Relaxed structures: Ga4P2AsSb

In Ga4P2AsSb, every Ga atom was replaced by B or In. Each began in the structure of Ga4P2AsSb, and the atoms and the lattice relaxed within its symmetry.

Ga4P2AsSb (P3m1), relaxed in AM05 (VASP):
{"group": "P3m1", "cell": {"a": 3.997, "c": 13.194}, "sites": [["As", "1b", "1/3", "2/3", 0.687], ["Ga", "1b", "1/3", "2/3", 0.5002], ["Ga", "1b", "1/3", "2/3", 0.9842], ["Ga", "1c", "2/3", "1/3", 0.2669], ["Ga", "1c", "2/3", "1/3", 0.7498], ["P", "1c", "2/3", "1/3", 0.4452], ["P", "1c", "2/3", "1/3", 0.9298], ["Sb", "1b", "1/3", "2/3", 0.185]]}

Ga4P2AsSb (P3m1), relaxed in TPSS (VASP):
{"group": "P3m1", "cell": {"a": 4.028, "c": 13.288}, "sites": [["As", "1b", "1/3", "2/3", 0.6869], ["Ga", "1b", "1/3", "2/3", 0.5001], ["Ga", "1b", "1/3", "2/3", 0.9845], ["Ga", "1c", "2/3", "1/3", 0.2668], ["Ga", "1c", "2/3", "1/3", 0.7496], ["P", "1c", "2/3", "1/3", 0.445], ["P", "1c", "2/3", "1/3", 0.9297], ["Sb", "1b", "1/3", "2/3", 0.1853]]}

Ga4P2AsSb (P3m1), relaxed in mBEEF (VASP):
{"group": "P3m1", "cell": {"a": 4.01, "c": 13.233}, "sites": [["As", "1b", "1/3", "2/3", 0.6864], ["Ga", "1b", "1/3", "2/3", 0.4996], ["Ga", "1b", "1/3", "2/3", 0.9845], ["Ga", "1c", "2/3", "1/3", 0.2676], ["Ga", "1c", "2/3", "1/3", 0.7494], ["P", "1c", "2/3", "1/3", 0.4451], ["P", "1c", "2/3", "1/3", 0.9293], ["Sb", "1b", "1/3", "2/3", 0.1861]]}

Ga4P2AsSb (P3m1), relaxed in WC (SIESTA):
{"group": "P3m1", "cell": {"a": 4.018, "c": 13.257}, "sites": [["As", "1b", "1/3", "2/3", 0.687], ["Ga", "1b", "1/3", "2/3", 0.5002], ["Ga", "1b", "1/3", "2/3", 0.9845], ["Ga", "1c", "2/3", "1/3", 0.2666], ["Ga", "1c", "2/3", "1/3", 0.7498], ["P", "1c", "2/3", "1/3", 0.4452], ["P", "1c", "2/3", "1/3", 0.93], ["Sb", "1b", "1/3", "2/3", 0.1849]]}

B4P2AsSb (P3m1), relaxed in r2SCAN (our DFT code):
{"group": "P3m1", "cell": {"a": 3.364, "c": 11.188}, "sites": [["As", "1b", "1/3", "2/3", 0.6866], ["B", "1b", "1/3", "2/3", 0.4994], ["B", "1b", "1/3", "2/3", 0.9834], ["B", "1c", "2/3", "1/3", 0.2692], ["B", "1c", "2/3", "1/3", 0.7507], ["P", "1c", "2/3", "1/3", 0.4428], ["P", "1c", "2/3", "1/3", 0.9279], ["Sb", "1b", "1/3", "2/3", 0.1881]]}

B4P2AsSb (P3m1), relaxed in PBEsol (our DFT code):
{"group": "P3m1", "cell": {"a": 3.35, "c": 11.14}, "sites": [["As", "1b", "1/3", "2/3", 0.6866], ["B", "1b", "1/3", "2/3", 0.4993], ["B", "1b", "1/3", "2/3", 0.983], ["B", "1c", "2/3", "1/3", 0.2695], ["B", "1c", "2/3", "1/3", 0.7508], ["P", "1c", "2/3", "1/3", 0.4432], ["P", "1c", "2/3", "1/3", 0.928], ["Sb", "1b", "1/3", "2/3", 0.1875]]}

B4P2AsSb (P3m1), relaxed in mBEEF (VASP):
{"group": "P3m1", "cell": {"a": 3.355, "c": 11.149}, "sites": [["As", "1b", "1/3", "2/3", 0.6867], ["B", "1b", "1/3", "2/3", 0.4994], ["B", "1b", "1/3", "2/3", 0.9829], ["B", "1c", "2/3", "1/3", 0.2697], ["B", "1c", "2/3", "1/3", 0.7508], ["P", "1c", "2/3", "1/3", 0.443], ["P", "1c", "2/3", "1/3", 0.9277], ["Sb", "1b", "1/3", "2/3", 0.1879]]}

B4P2AsSb (P3m1), relaxed in HSE06 (our DFT code):
{"group": "P3m1", "cell": {"a": 3.354, "c": 11.146}, "sites": [["As", "1b", "1/3", "2/3", 0.6867], ["B", "1b", "1/3", "2/3", 0.4993], ["B", "1b", "1/3", "2/3", 0.9834], ["B", "1c", "2/3", "1/3", 0.269], ["B", "1c", "2/3", "1/3", 0.7507], ["P", "1c", "2/3", "1/3", 0.4429], ["P", "1c", "2/3", "1/3", 0.9281], ["Sb", "1b", "1/3", "2/3", 0.188]]}

B4P2AsSb (P3m1), relaxed in CAM-B3LYP (VASP):
{"group": "P3m1", "cell": {"a": 3.361, "c": 11.163}, "sites": [["As", "1b", "1/3", "2/3", 0.6867], ["B", "1b", "1/3", "2/3", 0.4994], ["B", "1b", "1/3", "2/3", 0.9837], ["B", "1c", "2/3", "1/3", 0.2686], ["B", "1c", "2/3", "1/3", 0.7507], ["P", "1c", "2/3", "1/3", 0.4425], ["P", "1c", "2/3", "1/3", 0.9279], ["Sb", "1b", "1/3", "2/3", 0.1886]]}

B4P2AsSb (P3m1), relaxed in WC (SIESTA):
{"group": "P3m1", "cell": {"a": 3.378, "c": 11.221}, "sites": [["As", "1b", "1/3", "2/3", 0.6866], ["B", "1b", "1/3", "2/3", 0.499], ["B", "1b", "1/3", "2/3", 0.9833], ["B", "1c", "2/3", "1/3", 0.269], ["B", "1c", "2/3", "1/3", 0.7511], ["P", "1c", "2/3", "1/3", 0.4431], ["P", "1c", "2/3", "1/3", 0.9284], ["Sb", "1b", "1/3", "2/3", 0.1875]]}

In4P2AsSb (P3m1), relaxed in AM05 (VASP):
{"group": "P3m1", "cell": {"a": 4.305, "c": 14.178}, "sites": [["As", "1b", "1/3", "2/3", 0.687], ["In", "1b", "1/3", "2/3", 0.5002], ["In", "1b", "1/3", "2/3", 0.9847], ["In", "1c", "2/3", "1/3", 0.266], ["In", "1c", "2/3", "1/3", 0.7495], ["P", "1c", "2/3", "1/3", 0.4456], ["P", "1c", "2/3", "1/3", 0.9306], ["Sb", "1b", "1/3", "2/3", 0.1843]]}

In4P2AsSb (P3m1), relaxed in TPSS (VASP):
{"group": "P3m1", "cell": {"a": 4.349, "c": 14.312}, "sites": [["As", "1b", "1/3", "2/3", 0.687], ["In", "1b", "1/3", "2/3", 0.5001], ["In", "1b", "1/3", "2/3", 0.9855], ["In", "1c", "2/3", "1/3", 0.2654], ["In", "1c", "2/3", "1/3", 0.7494], ["P", "1c", "2/3", "1/3", 0.4453], ["P", "1c", "2/3", "1/3", 0.9306], ["Sb", "1b", "1/3", "2/3", 0.1847]]}

In4P2AsSb (P3m1), relaxed in mBEEF (VASP):
{"group": "P3m1", "cell": {"a": 4.314, "c": 14.239}, "sites": [["As", "1b", "1/3", "2/3", 0.687], ["In", "1b", "1/3", "2/3", 0.5005], ["In", "1b", "1/3", "2/3", 0.9863], ["In", "1c", "2/3", "1/3", 0.2644], ["In", "1c", "2/3", "1/3", 0.7501], ["P", "1c", "2/3", "1/3", 0.4443], ["P", "1c", "2/3", "1/3", 0.9307], ["Sb", "1b", "1/3", "2/3", 0.1847]]}

In4P2AsSb (P3m1), relaxed in CAM-B3LYP (VASP):
{"group": "P3m1", "cell": {"a": 4.299, "c": 14.073}, "sites": [["As", "1b", "1/3", "2/3", 0.6872], ["In", "1b", "1/3", "2/3", 0.5], ["In", "1b", "1/3", "2/3", 0.9871], ["In", "1c", "2/3", "1/3", 0.2633], ["In", "1c", "2/3", "1/3", 0.7493], ["P", "1c", "2/3", "1/3", 0.4445], ["P", "1c", "2/3", "1/3", 0.9308], ["Sb", "1b", "1/3", "2/3", 0.1857]]}

In4P2AsSb (P3m1), relaxed in WC (SIESTA):
{"group": "P3m1", "cell": {"a": 4.315, "c": 14.214}, "sites": [["As", "1b", "1/3", "2/3", 0.687], ["In", "1b", "1/3", "2/3", 0.5004], ["In", "1b", "1/3", "2/3", 0.9849], ["In", "1c", "2/3", "1/3", 0.2659], ["In", "1c", "2/3", "1/3", 0.7494], ["P", "1c", "2/3", "1/3", 0.4458], ["P", "1c", "2/3", "1/3", 0.9305], ["Sb", "1b", "1/3", "2/3", 0.1841]]}
